Trigonal TlCrW2O8 from first principles

The starting structure is that of TlAlMo2O8 (P-3m1), with Al replaced by Cr, and Mo replaced by W.

VASP relaxed the atoms and the lattice in PBE+U, with PBE PAW potentials (O, Cr_pv, W_sv, Tl_d), a 520 eV cutoff, Gaussian smearing of 0.05 eV, U = 3.7 eV on Cr d, U = 6.2 eV on W d and 5×5×3 k-points along the computed cell's own vectors. r2SCAN was run once at that geometry, with no U, from the same starting spins. Its potential for Cr has the 3p shell in the core. The spins are collinear and spin–orbit coupling is left out, so no moment has an orbital part. An atom's moment is the part within a sphere round it, so the atoms' moments needn't add up to the cell's. In a test, such moments on V to Ni lay typically 0.2 to 0.4 μB from measured ordered moments. In a test, a search of spin orders like the one below ended with antiparallel spins for three in four known antiferromagnets, and with parallel ones for seven in eight ferromagnets.

Computing times, on virtual CPUs of a shared server
Method | k-points | Work | Runs | Total CPU time
PBE+U (VASP) | 5×5×3 | 1 cell of 12 atoms, relaxed | 6 | 3.9 h
r2SCAN (VASP) | 5×5×3 | 1 cell of 12 atoms, fixed geometry | 1 | 12 min
A total includes any relaxation, mostly from another method's geometry, and further runs for band edges, spin states, other properties or references, whose cells and meshes can differ.

The PBE+U formation energy is against the pure elements, each relaxed by the same method but with no U on Cr or W. It includes the fitted corrections of Wang et al. (2021) that the Materials Project uses: −0.687 eV for each O, −1.999 eV for each Cr and −4.438 eV for each W. In a test on known compounds, such values lay typically 0.05 eV per atom from measured enthalpies, and over 0.18 in one case of ten. It doesn't show whether the crystal is stable against other compounds.

The crystal is trigonal, P-3m1 (No. 164), with a = 5.798 Å, c = 7.634 Å. These and the sites are of the conventional cell, and the computed one has 12 atoms.

Element | Site | Position | Spin moment in PBE+U (μB) | Spin moment in r2SCAN (μB)
O | 6i | 0.3207, 0.1603, 0.1544 | −0.01 | 0.00
O | 2d | 2/3, 1/3, 0.4604 | 0.01 | 0.02
Cr | 1a | 0, 0, 0 | 2.87 | 2.80
W | 2d | 2/3, 1/3, 0.2275 | 0.02 | 0.03
Tl | 1b | 0, 0, 1/2 | 0.00 | 0.00

Net spin moment of the 12-atom cell: PBE+U gives 3.00 μB, r2SCAN gives 3.00 μB
Formation energy: PBE+U gives −2.047 eV/atom
Volume: PBE+U gives 18.52 Å³ per atom

In PBE+U the state given has parallel spins, and a gap at the computed k-points. Its spins started with sizes of 4 μB on Cr and 0.6 μB on W. The crystal was first relaxed from a start with parallel spins, and two other patterns of signs were then tried at that geometry. The first state is the one given. The nearest other had antiparallel spins that cancel, and lay within 1 meV per atom of Cr of it, above or below. So small a difference leaves the true order open. The relaxation kept the symmetry of the atoms and their starting spins. Any distortions of under 0.02 Å were then averaged out.